Relaxed structures: WNbO4

Biaxial strain was applied to WNbO4 in the (0001) plane. Positive strain is tensile. The atoms and the rest of the lattice relaxed, so that the only stress is the imposed one.

WNbO4 (P-6m2), -1% biaxial strain in the (0001) plane, relaxed in PBE+D3(BJ):
{"group": "P-6m2", "cell": {"a": 2.863, "c": 9.899}, "sites": [["Nb", "1b", 0, 0, 0.5], ["O", "2g", 0, 0, 0.123], ["O", "2i", "2/3", "1/3", 0.3782], ["W", "1e", "2/3", "1/3", 0]]}

WNbO4 (P-6m2), -2% biaxial strain in the (0001) plane, relaxed in PBE+D3(BJ):
{"group": "P-6m2", "cell": {"a": 2.834, "c": 9.94}, "sites": [["Nb", "1b", 0, 0, 0.5], ["O", "2g", 0, 0, 0.1233], ["O", "2i", "2/3", "1/3", 0.3777], ["W", "1e", "2/3", "1/3", 0]]}

WNbO4 (P-6m2), -3% biaxial strain in the (0001) plane, relaxed in PBE+D3(BJ):
{"group": "P-6m2", "cell": {"a": 2.805, "c": 9.981}, "sites": [["Nb", "1b", 0, 0, 0.5], ["O", "2g", 0, 0, 0.1236], ["O", "2i", "2/3", "1/3", 0.3771], ["W", "1e", "2/3", "1/3", 0]]}

WNbO4 (P-6m2), -3% biaxial strain in the (0001) plane, other dimensions held, relaxed in PBE+D3(BJ):
{"group": "P-6m2", "cell": {"a": 2.805, "c": 9.857}, "sites": [["Nb", "1b", 0, 0, 0.5], ["O", "2g", 0, 0, 0.125], ["O", "2i", "2/3", "1/3", 0.3757], ["W", "1e", "2/3", "1/3", 0]]}
